Relaxed structures: VSiC2

Biaxial strain was applied to VSiC2 in the (0001) plane. Positive strain is tensile. Indices refer to the conventional cell of the ordered crystal (P3m1). The atoms and the rest of the lattice relaxed, so that the only stress is the imposed one.

VSiC2 (P3m1), -1.6% biaxial strain in the (0001) plane, relaxed in PBEsol (VASP):
{"group": "P3m1", "cell": {"a": 3.057, "c": 10.459}, "sites": [["C", "1a", 0, 0, 0.7619], ["C", "1b", "1/3", "2/3", 0.0016], ["C", "1b", "1/3", "2/3", 0.5013], ["C", "1c", "2/3", "1/3", 0.2418], ["Si", "1a", 0, 0, 0.942], ["Si", "1b", "1/3", "2/3", 0.1853], ["V", "1b", "1/3", "2/3", 0.6854], ["V", "1c", "2/3", "1/3", 0.4327]]}

VSiC2 (P3m1), -0.8% biaxial strain in the (0001) plane, relaxed in PBEsol (VASP):
{"group": "P3m1", "cell": {"a": 3.082, "c": 10.401}, "sites": [["C", "1a", 0, 0, 0.7607], ["C", "1b", "1/3", "2/3", 0.0011], ["C", "1b", "1/3", "2/3", 0.5007], ["C", "1c", "2/3", "1/3", 0.2418], ["Si", "1a", 0, 0, 0.9418], ["Si", "1b", "1/3", "2/3", 0.1861], ["V", "1b", "1/3", "2/3", 0.6858], ["V", "1c", "2/3", "1/3", 0.4341]]}

VSiC2 (P3m1), +0.8% biaxial strain in the (0001) plane, relaxed in PBEsol (VASP):
{"group": "P3m1", "cell": {"a": 3.132, "c": 10.277}, "sites": [["C", "1a", 0, 0, 0.758], ["C", "1b", "1/3", "2/3", 0.4995], ["C", "1b", "1/3", "2/3", 0], ["C", "1c", "2/3", "1/3", 0.2421], ["Si", "1a", 0, 0, 0.9412], ["Si", "1b", "1/3", "2/3", 0.1876], ["V", "1b", "1/3", "2/3", 0.6867], ["V", "1c", "2/3", "1/3", 0.4369]]}

VSiC2 (P3m1), +1.6% biaxial strain in the (0001) plane, relaxed in PBEsol (VASP):
{"group": "P3m1", "cell": {"a": 3.157, "c": 10.212}, "sites": [["C", "1a", 0, 0, 0.7566], ["C", "1b", "1/3", "2/3", 0.4988], ["C", "1b", "1/3", "2/3", 0.9994], ["C", "1c", "2/3", "1/3", 0.2423], ["Si", "1a", 0, 0, 0.9408], ["Si", "1b", "1/3", "2/3", 0.1884], ["V", "1b", "1/3", "2/3", 0.6873], ["V", "1c", "2/3", "1/3", 0.4385]]}

VSiC2 (P3m1), +1.6% biaxial strain in the (0001) plane, other dimensions held, relaxed in PBEsol (VASP):
{"group": "P3m1", "cell": {"a": 3.157, "c": 10.34}, "sites": [["C", "1a", 0, 0, 0.7576], ["C", "1b", "1/3", "2/3", 0.4994], ["C", "1b", "1/3", "2/3", 0.9998], ["C", "1c", "2/3", "1/3", 0.2423], ["Si", "1a", 0, 0, 0.9409], ["Si", "1b", "1/3", "2/3", 0.1877], ["V", "1b", "1/3", "2/3", 0.6868], ["V", "1c", "2/3", "1/3", 0.4374]]}
